Tetragonal VCrPt2 from first principles

This crystal was modelled from VPt (P4/mmm) by making a 1 + 1 superlattice of V and Cr (001) planes.

We optimised the atoms and lattice with plane-wave PBEsol in GPAW, keeping the symmetry. For comparison we relaxed it with the machine-learned potential MACE-MPA-0 and TM (VASP).

Computing times, on virtual CPUs of a shared AMD EPYC server
Method | k-points | One run
PBEsol (GPAW) | 14×14×5 | 68 s on 8 CPUs
TM (VASP) | 14×14×5 | not given
RPA@PBEsol (VASP) | n/a | not given
MACE-MPA-0 | n/a | under 1 s on 1 CPU
PBEsol+DMFT (w2dynamics) | 14×14×4 | not given
One run is the wall time to compute the 4-atom cell from scratch, at fixed geometry with those k-points, plus any analysis of its bands, orbitals and charges, which differs between methods. The RPA's time for a cell covers about twenty starts of its program, on the primitive cell and several k-meshes, which count as one run. DMFT's k-points and times are for primitive cells, which can have fewer atoms, and one run covers its bands and all the iterations of its loop.

TM is Tao and Mo's meta-GGA, which comes from an expansion of the density matrix. The density of states is a broadened average over interpolated bands, and can be 20% or more from the value at the Fermi level itself. The spins were started parallel, and another order may lie lower.

The crystal is tetragonal (P4/mmm). Its primitive cell in extended XYZ format, in Å:
4
Lattice="2.6463 0 0 0 2.6463 0 0 0 7.7133" pbc="T T T"
Cr 0 0 0
V 0 0 3.857
Pt 1.323 1.323 1.893
Pt 1.323 1.323 5.82

Property | PBEsol | MACE-MPA-0 | TM
Formation energy (eV/atom) | −0.342 | −0.369 | −0.331
Spin moment per atom (μB) | 0.15 | n/a | 0.22
Volume per atom (Å³) | 13.50 | 14.26 | 13.57
Bulk modulus (GPa) | n/a | 191 | n/a
Density of states within 0.4 eV of E_F (states/eV per atom) | 1.05 | n/a | 0.91

It has no band gap in PBEsol, and the states at the Fermi level are mainly Cr d and V d. r2SCAN in the program GPAW has no result, as it didn't converge within the allowed steps. Dynamical mean-field theory (PBEsol+DMFT in w2dynamics; U = 4.5 eV and J = 0.7 eV on Cr d; U = 4.9 eV and J = 0.64 eV on V d) describes the paramagnet at 600 K. Such results depend on U and J. The paramagnet is a metal whose quasiparticles are damped, so its mass enhancement is rough. It has a mass enhancement of 2.4 and unscreened d moments of up to 1.6 μB.

At 0 K, MACE-MPA-0 finds no imaginary vibration in a supercell of 64 atoms. The RPA's numerical error is about 5 meV per atom in a crystal with a clear gap and 15 in one without (40 in a magnetic metal), or at times three times that, so it doesn't resolve smaller differences. Its formation energies count from magnetic elements whose own energies can be 0.1 to 0.2 eV per atom off. In RPA@PBEsol (VASP), at the PBEsol geometry and so with some strain energy, this crystal's formation energy from the elements is −0.399 eV/atom.